Crystal record: Mn2CoPdNi4 (Pmmm)

Mn2CoPdNi4 was derived from Fe2PtPdNi4 (Pmmm; itself made from Ni3Fe by substitution) by replacing Fe by Mn, then replacing Pt by Co.

How was it computed?
The geometry is from PBEsol (VASP, 500 eV cutoff) under symmetry constraints. Values from the machine-learned potential MACE-MPA-0 follow a separate relaxation.

Computing times, on virtual CPUs of a shared server
Method | k-points | One run
PBEsol (VASP) | 10×10×5 | 3.5 min on 8 CPUs
MACE-MPA-0 | n/a | under 1 s on 1 CPU
One run is the wall time to compute the 8-atom cell from scratch, at fixed geometry with those k-points, plus any analysis of its bands, orbitals and charges, which differs between methods.

The density of states is a broadened average over interpolated bands, and can be 20% or more from the value at the Fermi level itself. The formation energy's elemental references include antiferromagnetic fcc Mn. The spins were started parallel, and another order may lie lower.

Where are the atoms?
The crystal is orthorhombic (Pmmm). Its primitive cell in JSON:
{"lattice_angstrom": [[3.5967, 0.0, 0.0], [0.0, 3.5548, 0.0], [0.0, 0.0, 7.0704]], "species": ["Mn", "Mn", "Ni", "Ni", "Ni", "Ni", "Pd", "Co"], "fractional": [[0.0, 0.0, 0.7375], [0.0, 0.0, 0.2625], [0.0, 0.5, 0.0], [0.5, 0.5, 0.7401], [0.5, 0.5, 0.2599], [0.5, 0.0, 0.5], [0.5, 0.0, 0.0], [0.0, 0.5, 0.5]]}

What is known of its stability?
At 0 K, MACE-MPA-0 finds no imaginary vibration in a supercell of 32 atoms.

What does the calculation predict?
Formation energy (eV/atom): PBEsol gives −0.045, MACE-MPA-0 gives −0.079
Spin moment per atom (μB): PBEsol gives 1.18
Volume per atom (Å³): PBEsol gives 11.30, MACE-MPA-0 gives 12.11
Bulk modulus (GPa): MACE-MPA-0 gives 175
Density of states at E_F (states/eV per atom): PBEsol gives 1.13

It has no band gap in PBEsol, and the states at the Fermi level are mainly Ni d and Mn d.